Relaxed structures: Ta3Li2

In Ta3Li2, a fraction x of the Ta atoms was replaced by W. Every composition used one cell of 10 atoms with 6 of these sites, and the atoms and the lattice relaxed.

Ta3Li2 (started in I4/mmm), relaxed in BEEF-vdW (VASP):
{"group": "Fmmm", "cell": {"a": 4.738, "b": 4.739, "c": 15.595}, "sites": [["Li", "8i", 0, 0, 0.2067], ["Ta", "4a", 0, 0, 0], ["Ta", "8i", 0, 0, 0.4045]]}

Ta3Li2 (I4/mmm), relaxed in LDA (VASP):
{"group": "I4/mmm", "cell": {"a": 3.289, "c": 15.417}, "sites": [["Li", "4e", 0, 0, 0.2065], ["Ta", "2a", 0, 0, 0], ["Ta", "4e", 0, 0, 0.4059]]}

Ta3Li2 (I4/mmm), relaxed in r2SCAN+D3(BJ) (our DFT code):
{"group": "I4/mmm", "cell": {"a": 3.322, "c": 15.381}, "sites": [["Li", "4e", 0, 0, 0.2069], ["Ta", "2a", 0, 0, 0], ["Ta", "4e", 0, 0, 0.4048]]}

Ta5WLi4 (Cmmm), relaxed in PBEsol (our DFT code):
{"group": "Cmmm", "cell": {"a": 4.635, "b": 15.709, "c": 4.635}, "sites": [["Li", "4i", 0, 0.2063, 0], ["Li", "4j", 0, 0.2938, 0.5], ["Ta", "2c", 0, 0.5, 0.5], ["Ta", "4i", 0, 0.4075, 0], ["Ta", "4j", 0, 0.0924, 0.5], ["W", "2a", 0, 0, 0]]}

Ta5WLi4 (Cmmm), relaxed in r2SCAN+D3(BJ) (our DFT code):
{"group": "Cmmm", "cell": {"a": 4.652, "b": 15.453, "c": 4.648}, "sites": [["Li", "4i", 0, 0.2071, 0], ["Li", "4j", 0, 0.293, 0.5], ["Ta", "2c", 0, 0.5, 0.5], ["Ta", "4i", 0, 0.4058, 0], ["Ta", "4j", 0, 0.0941, 0.5], ["W", "2a", 0, 0, 0]]}

Ta5WLi4 (Cmmm), relaxed in LDA (SIESTA):
{"group": "Cmmm", "cell": {"a": 4.59, "b": 15.394, "c": 4.589}, "sites": [["Li", "4i", 0, 0.2063, 0], ["Li", "4j", 0, 0.2936, 0.5], ["Ta", "2c", 0, 0.5, 0.5], ["Ta", "4i", 0, 0.4064, 0], ["Ta", "4j", 0, 0.0935, 0.5], ["W", "2a", 0, 0, 0]]}

Ta3W3Li4 (Amm2), unstable to distortion according to a learned potential, relaxed in PBEsol (our DFT code):
{"group": "Amm2", "cell": {"a": 4.607, "b": 4.606, "c": 15.404}, "sites": [["Li", "2a", 0, 0, 0.2055], ["Li", "2a", 0, 0, 0.797], ["Li", "2b", 0.5, 0, 0.3013], ["Li", "2b", 0.5, 0, 0.7051], ["Ta", "2a", 0, 0, 0.9969], ["Ta", "2b", 0.5, 0, 0.094], ["Ta", "2b", 0.5, 0, 0.497], ["W", "2a", 0, 0, 0.4067], ["W", "2a", 0, 0, 0.5886], ["W", "2b", 0.5, 0, 0.9079]]}

Ta3W3Li4 (Amm2), unstable to distortion according to a learned potential, relaxed in BEEF-vdW (VASP):
{"group": "Amm2", "cell": {"a": 4.666, "b": 4.665, "c": 15.354}, "sites": [["Li", "2a", 0, 0, 0.2042], ["Li", "2a", 0, 0, 0.7938], ["Li", "2b", 0.5, 0, 0.2942], ["Li", "2b", 0.5, 0, 0.6997], ["Ta", "2a", 0, 0, 0.0031], ["Ta", "2b", 0.5, 0, 0.5029], ["Ta", "2b", 0.5, 0, 0.904], ["W", "2a", 0, 0, 0.4097], ["W", "2a", 0, 0, 0.5949], ["W", "2b", 0.5, 0, 0.0937]]}

Ta3W3Li4 (Amm2), unstable to distortion according to a learned potential, relaxed in LDA (VASP):
{"group": "Amm2", "cell": {"a": 4.571, "b": 4.572, "c": 15.215}, "sites": [["Li", "2a", 0, 0, 0.2058], ["Li", "2a", 0, 0, 0.7966], ["Li", "2b", 0.5, 0, 0.3008], ["Li", "2b", 0.5, 0, 0.7054], ["Ta", "2a", 0, 0, 0.997], ["Ta", "2b", 0.5, 0, 0.095], ["Ta", "2b", 0.5, 0, 0.4971], ["W", "2a", 0, 0, 0.4058], ["W", "2a", 0, 0, 0.5896], ["W", "2b", 0.5, 0, 0.9069]]}

Ta3W3Li4 (Amm2), unstable to distortion according to a learned potential, relaxed in r2SCAN+D3(BJ) (our DFT code):
{"group": "Amm2", "cell": {"a": 4.621, "b": 4.624, "c": 15.154}, "sites": [["Li", "2a", 0, 0, 0.2063], ["Li", "2a", 0, 0, 0.7957], ["Li", "2b", 0.5, 0, 0.3007], ["Li", "2b", 0.5, 0, 0.7059], ["Ta", "2a", 0, 0, 0.9968], ["Ta", "2b", 0.5, 0, 0.0958], ["Ta", "2b", 0.5, 0, 0.497], ["W", "2a", 0, 0, 0.4055], ["W", "2a", 0, 0, 0.5899], ["W", "2b", 0.5, 0, 0.9066]]}

Ta3W3Li4 (Amm2), unstable to distortion according to a learned potential, relaxed in HISS (our DFT code):
{"group": "Amm2", "cell": {"a": 4.755, "b": 4.749, "c": 15.149}, "sites": [["Li", "2a", 0, 0, 0.2001], ["Li", "2a", 0, 0, 0.7976], ["Li", "2b", 0.5, 0, 0.2978], ["Li", "2b", 0.5, 0, 0.6957], ["Ta", "2a", 0, 0, 0.0032], ["Ta", "2b", 0.5, 0, 0.503], ["Ta", "2b", 0.5, 0, 0.9095], ["W", "2a", 0, 0, 0.4171], ["W", "2a", 0, 0, 0.5872], ["W", "2b", 0.5, 0, 0.0887]]}

Ta3W3Li4 (Amm2), unstable to distortion according to a learned potential, relaxed in HSE06 (our DFT code):
{"group": "Amm2", "cell": {"a": 4.693, "b": 4.698, "c": 15.221}, "sites": [["Li", "2a", 0, 0, 0.2049], ["Li", "2a", 0, 0, 0.7977], ["Li", "2b", 0.5, 0, 0.3023], ["Li", "2b", 0.5, 0, 0.7043], ["Ta", "2a", 0, 0, 0.9967], ["Ta", "2b", 0.5, 0, 0.0929], ["Ta", "2b", 0.5, 0, 0.4968], ["W", "2a", 0, 0, 0.4097], ["W", "2a", 0, 0, 0.5856], ["W", "2b", 0.5, 0, 0.9091]]}

TaW5Li4 (Cmmm), unstable to distortion according to a learned potential, relaxed in PBEsol (our DFT code):
{"group": "Cmmm", "cell": {"a": 4.48, "b": 15.605, "c": 4.482}, "sites": [["Li", "4i", 0, 0.2021, 0], ["Li", "4j", 0, 0.2983, 0.5], ["Ta", "2c", 0, 0.5, 0.5], ["W", "2a", 0, 0, 0], ["W", "4i", 0, 0.4067, 0], ["W", "4j", 0, 0.0934, 0.5]]}

TaW5Li4 (Cmmm), unstable to distortion according to a learned potential, relaxed in r2SCAN+D3(BJ) (our DFT code):
{"group": "Cmmm", "cell": {"a": 4.482, "b": 15.385, "c": 4.483}, "sites": [["Li", "4i", 0, 0.203, 0], ["Li", "4j", 0, 0.2973, 0.5], ["Ta", "2c", 0, 0.5, 0.5], ["W", "2a", 0, 0, 0], ["W", "4i", 0, 0.4047, 0], ["W", "4j", 0, 0.0954, 0.5]]}

TaW5Li4 (Cmmm), unstable to distortion according to a learned potential, relaxed in LDA (SIESTA):
{"group": "Cmmm", "cell": {"a": 4.441, "b": 15.36, "c": 4.441}, "sites": [["Li", "4i", 0, 0.2026, 0], ["Li", "4j", 0, 0.2975, 0.5], ["Ta", "2c", 0, 0.5, 0.5], ["W", "2a", 0, 0, 0], ["W", "4i", 0, 0.405, 0], ["W", "4j", 0, 0.095, 0.5]]}

W3Li2 (I4/mmm), relaxed in r2SCAN (our DFT code) (doubtful: two programs disagree under PBEsol):
{"group": "I4/mmm", "cell": {"a": 3.101, "c": 16.523}, "sites": [["Li", "4e", 0, 0, 0.2007], ["W", "2a", 0, 0, 0], ["W", "4e", 0, 0, 0.4075]]}

W3Li2 (started in I4/mmm), relaxed in PBEsol (our DFT code) (doubtful: two programs disagree under PBEsol):
{"group": "Fmmm", "cell": {"a": 4.37, "b": 4.371, "c": 16.267}, "sites": [["Li", "8i", 0, 0, 0.2021], ["W", "4a", 0, 0, 0], ["W", "8i", 0, 0, 0.4068]]}

W3Li2 (started in I4/mmm), relaxed in BEEF-vdW (VASP):
{"group": "Fmmm", "cell": {"a": 4.426, "b": 4.43, "c": 16.041}, "sites": [["Li", "8i", 0, 0, 0.2046], ["W", "4a", 0, 0, 0], ["W", "8i", 0, 0, 0.4041]]}

W3Li2 (started in I4/mmm), relaxed in r2SCAN+D3(BJ) (our DFT code):
{"group": "Fmmm", "cell": {"a": 4.398, "b": 4.4, "c": 15.708}, "sites": [["Li", "8i", 0, 0, 0.2033], ["W", "4a", 0, 0, 0], ["W", "8i", 0, 0, 0.4039]]}

W3Li2 (started in I4/mmm), relaxed in HISS (our DFT code):
{"group": "Fmmm", "cell": {"a": 4.381, "b": 4.385, "c": 16.073}, "sites": [["Li", "8i", 0, 0, 0.2996], ["W", "4b", 0, 0, 0.5], ["W", "8i", 0, 0, 0.0944]]}

W3Li2 (started in I4/mmm), relaxed in HSE06 (our DFT code):
{"group": "Fmmm", "cell": {"a": 4.359, "b": 4.36, "c": 16.617}, "sites": [["Li", "8i", 0, 0, 0.201], ["W", "4a", 0, 0, 0], ["W", "8i", 0, 0, 0.4075]]}

W3Li2 (started in I4/mmm), relaxed in LDA (SIESTA):
{"group": "Fmmm", "cell": {"a": 4.369, "b": 4.37, "c": 15.683}, "sites": [["Li", "8i", 0, 0, 0.203], ["W", "4a", 0, 0, 0], ["W", "8i", 0, 0, 0.4048]]}
